Computed properties of Mg2Cd2HgSe5 (P3m1)

Mg2Cd2HgSe5 was derived from Be2Cd2HgSe5 (P3m1; itself made from Cd4HgSe5 by substitution) by replacing Be by Mg.

Structure relaxed by PBE in the program VASP. Also run on that structure: the hybrid HSE06@PBE (GPAW). Relaxed separately: the machine-learned potential PET-MAD-S 1.6.

Computing times, on virtual CPUs of a shared server
Method | k-points | One run
PBE (VASP) | 6×6×1 | not given
HSE06@PBE (GPAW) | 3×3×1 | 2.6 min on 6 CPUs
PET-MAD-S 1.6 | n/a | under 1 s on 1 CPU
One run is the wall time to compute the 20-atom cell from scratch, at fixed geometry with those k-points, plus any analysis of its bands, orbitals and charges, which differs between methods.

Spin-orbit coupling is left out of the properties listed below, though the crystal holds Hg.

The crystal is trigonal, P3m1 (No. 156), with a = 4.348 Å, c = 35.250 Å. Its sites are Mg 1a (0, 0, 0.5042), 1a (0, 0, 0.6950), 1b (1/3, 2/3, 0.2038), 1b (1/3, 2/3, 0.5995); Se 1a (0, 0, 0.0274), 1a (0, 0, 0.2253), 1a (0, 0, 0.4303), 1a (0, 0, 0.6212), 1a (0, 0, 0.8207), 1b (1/3, 2/3, 0.1299), 1b (1/3, 2/3, 0.3278), 1b (1/3, 2/3, 0.5258), 1b (1/3, 2/3, 0.7161), 1b (1/3, 2/3, 0.9231); Cd 1a (0, 0, 0.1038), 1a (0, 0, 0.3016), 1a (0, 0, 0.8973), 1b (1/3, 2/3, 0.4042); Hg 1b (1/3, 2/3, 0.7931), 1b (1/3, 2/3, 0).

Method | Band gap (eV) | Formation energy (eV/atom) | Volume per atom (Å³) | Bulk modulus (GPa)
PBE | 0.29 | −0.784 | 28.86 | n/a
HSE06@PBE | 0.99 | n/a | n/a | n/a
PET-MAD-S 1.6 | n/a | −0.942 | 28.06 | 48

The PBE gap is so narrow that the bands may be crossed or inverted.

At 0 K, PET-MAD-S 1.6 finds no imaginary vibration in a supercell of 80 atoms.